In4GaP4As (Imm2)

The starting structure is that of InP (F-43m), with 1/5 of the P replaced by As and 1/5 of the In replaced by Ga in one ordered arrangement.

Method
VASP relaxed the cell in PBE, with PBE PAW potentials (P, Ga_d, As, In_d), a 520 eV cutoff, Gaussian smearing of 0.02 eV. That geometry also served for the hybrid HSE06 (VASP). A copy was also relaxed with the machine-learned potential MACE-MPA-0.

Computing times, on virtual CPUs of a shared server
Method | k-points | One run
PBE (VASP) | 6×6×6 | 3.6 min on 4 CPUs
SCAN (VASP) | 6×6×6 | 4.6 min on 16 CPUs
HSE06 (VASP) | 4×4×4 | 16 min on 16 CPUs
MACE-MPA-0 | n/a | under 1 s on 1 CPU
One run is the wall time to compute the 10-atom cell from scratch, at fixed geometry with those k-points, plus any analysis of its bands, orbitals and charges, which differs between methods.

The formation energy's elemental references include orthorhombic P.

Structure
The crystal is orthorhombic (Imm2). Its primitive cell in fractional coordinates:
a, b, c = 4.177, 4.177, 15.108 Å; α, β, γ = 97.95°, 82.05°, 90°
P 0.8463 0.6537 0.3073
P 0.2447 0.2553 0.5105
P 0.6583 0.8417 0.6835
P 0.4478 0.0522 0.1045
Ga 0.2015 0.7985 0.5969
As 0.0529 0.4471 0.8942
In 0.9986 0.0014 0.0029
In 0.397 0.603 0.206
In 0.7957 0.2043 0.4086
In 0.6072 0.3928 0.7855

Stability
At 0 K, local-orbital LDA in the program CP2K finds no imaginary vibration at the zone centre.

Properties
Method | Band gap (eV) | Formation energy (eV/atom) | Volume per atom (Å³) | Bulk modulus (GPa)
PBE | 0.27 | −0.248 | 25.85 | n/a
HSE06 | 1.05 | n/a | n/a | n/a
MACE-MPA-0 | n/a | −0.257 | 26.05 | 66

The PBE gap is so narrow that the bands may be crossed or inverted.